Relaxed structures: CoNi2Al3

In CoNi2Al3, every Co atom was replaced by Ti, Cu or Ru. Each began in the structure of CoNi2Al3, and the atoms and the lattice relaxed within its symmetry.

CoNi2Al3 (P4/mmm), relaxed in MS-PBEl (VASP):
{"group": "P4/mmm", "cell": {"a": 2.827, "c": 8.787}, "sites": [["Al", "1d", 0.5, 0.5, 0.5], ["Al", "2h", 0.5, 0.5, 0.1645], ["Co", "1a", 0, 0, 0], ["Ni", "2g", 0, 0, 0.3311]]}

TiNi2Al3 (P4/mmm), relaxed in r2SCAN (VASP):
{"group": "P4/mmm", "cell": {"a": 2.86, "c": 9.642}, "sites": [["Al", "1d", 0.5, 0.5, 0.5], ["Al", "2h", 0.5, 0.5, 0.2038], ["Ni", "2g", 0, 0, 0.3525], ["Ti", "1a", 0, 0, 0]]}

TiNi2Al3 (P4/mmm), relaxed in MS-PBEl (VASP):
{"group": "P4/mmm", "cell": {"a": 2.872, "c": 9.691}, "sites": [["Al", "1d", 0.5, 0.5, 0.5], ["Al", "2h", 0.5, 0.5, 0.2041], ["Ni", "2g", 0, 0, 0.3532], ["Ti", "1a", 0, 0, 0]]}

CuNi2Al3 (P4/mmm), relaxed in MS-PBEl (VASP):
{"group": "P4/mmm", "cell": {"a": 2.903, "c": 8.693}, "sites": [["Al", "1d", 0.5, 0.5, 0.5], ["Al", "2h", 0.5, 0.5, 0.1761], ["Cu", "1a", 0, 0, 0], ["Ni", "2g", 0, 0, 0.3359]]}

RuNi2Al3 (P4/mmm), relaxed in MS-PBEl (VASP):
{"group": "P4/mmm", "cell": {"a": 2.979, "c": 8.402}, "sites": [["Al", "1d", 0.5, 0.5, 0.5], ["Al", "2h", 0.5, 0.5, 0.1687], ["Ni", "2g", 0, 0, 0.3412], ["Ru", "1a", 0, 0, 0]]}

TiNi2Al3 (P4/mmm), held on the lattice of CoNi2Al3, relaxed in r2SCAN (VASP):
{"group": "P4/mmm", "cell": {"a": 2.821, "c": 8.724}, "sites": [["Al", "1d", 0.5, 0.5, 0.5], ["Al", "2h", 0.5, 0.5, 0.1983], ["Ni", "2g", 0, 0, 0.3488], ["Ti", "1a", 0, 0, 0]]}

TiNi2Al3 (P4/mmm), held on the lattice of CoNi2Al3, relaxed in PBEsol (VASP):
{"group": "P4/mmm", "cell": {"a": 2.826, "c": 8.705}, "sites": [["Al", "1d", 0.5, 0.5, 0.5], ["Al", "2h", 0.5, 0.5, 0.1969], ["Ni", "2g", 0, 0, 0.3482], ["Ti", "1a", 0, 0, 0]]}

TiNi2Al3 (P4/mmm), held on the lattice of CoNi2Al3, relaxed in MS-PBEl (VASP):
{"group": "P4/mmm", "cell": {"a": 2.826, "c": 8.789}, "sites": [["Al", "1d", 0.5, 0.5, 0.5], ["Al", "2h", 0.5, 0.5, 0.1983], ["Ni", "2g", 0, 0, 0.349], ["Ti", "1a", 0, 0, 0]]}
